Relaxed structures: Fe

A uniaxial stress strained pure Fe along [001]. Positive strain is tensile. The atoms and the rest of the lattice relaxed, so that the only stress is the imposed one.

Fe (Im-3m), -3.6% uniaxial strain along [001], spin-polarized, relaxed in PBEsol (VASP):
{"group": "I4/mmm", "cell": {"a": 2.821, "c": 2.686}, "sites": [["Fe", "2a", 0, 0, 0]]}

Fe (Im-3m), -3.6% uniaxial strain along [001], other dimensions held, spin-polarized, relaxed in PBEsol (VASP):
{"group": "I4/mmm", "cell": {"a": 2.787, "c": 2.686}, "sites": [["Fe", "2a", 0, 0, 0]]}
